Crystal record: Na2CoSnSe4 (I-4)

This crystal was built from Na2MnSnSe4 (I-4) by replacing Mn by Co.

Method
PBEsol: plane-wave DFT (VASP), gave the structure
HSE06: hybrid DFT (VASP), at the PBEsol geometry
MACE-MPA-0: machine-learned potential, relaxed for itself
r2SCAN: meta-GGA DFT (VASP), at the PBEsol geometry

Computing times, on virtual CPUs of a shared Intel Xeon server
Method | k-points | One run
PBEsol (VASP) | 4×4×3 | not given
r2SCAN (VASP) | 4×4×3 | not given
HSE06 (VASP) | 2×2×2 | not given
MACE-MPA-0 | n/a | under 1 s on 1 CPU
PBEsol+DMFT (w2dynamics) | 6×6×6 | 9.9 min on 8 CPUs
One run is the wall time to compute the 16-atom cell from scratch, at fixed geometry with those k-points, plus any analysis of its bands, orbitals and charges, which differs between methods. DMFT's k-points and times are for primitive cells, which can have fewer atoms, and one run covers its bands and all the iterations of its loop.

Bulk Na2CoSnSe4 was computed with one antiparallel order, which can lower its symmetry. At its relaxed geometry under PBEsol, the parallel order ends within 15 meV per magnetic atom, so the true order is left open.

Properties
Property | Method and value
Band gap (eV) | PBEsol gives 0.32, HSE06 gives 2.31, r2SCAN gives 1.29
Formation energy (eV/atom) | PBEsol gives −0.527, MACE-MPA-0 gives −0.577
Volume per atom (Å³) | PBEsol gives 26.88, MACE-MPA-0 gives 28.58
Bulk modulus (GPa) | MACE-MPA-0 gives 24
Harmonic-mean hole mass (m_e) | PBEsol gives 1.36

In PBEsol the gap is indirect; the valence edge is mainly Co d and Se p; the conduction edge is mainly Co d. Dynamical mean-field theory (PBEsol+DMFT in w2dynamics; U = 7.3 eV and J = 0.88 eV on Co d; a static U of 3 eV on Se p) describes the paramagnet at 600 K. Such results depend on U and J, and a gap is typically 0.6 eV off. The paramagnet is an insulator, whose states are 57% Co d just below the gap and 16% just above. It has a gap of about 1.4 eV and unscreened d moments of up to 2.7 μB.

Stability
At 0 K, MACE-MPA-0 finds no imaginary vibration in a supercell of 64 atoms.

Structure
data_Na2CoSnSe4
_symmetry_space_group_name_H-M 'I-4'
_symmetry_Int_Tables_number 82
_cell_length_a 6.774
_cell_length_b 6.774
_cell_length_c 9.375
_cell_angle_alpha 90
_cell_angle_beta 90
_cell_angle_gamma 90
loop_
_atom_site_label
_atom_site_fract_x
_atom_site_fract_y
_atom_site_fract_z
Na1 0 0 0
Na2 0 0.5 0.25
Co1 0 0 0.5
Se1 0.3055 0.2577 0.1071
Sn1 0.5 0 0.25

Na has 4 Se at 2.89 to 2.96 Å; Co has 4 Se at 2.33 Å; Sn has 4 Se at 2.56 Å.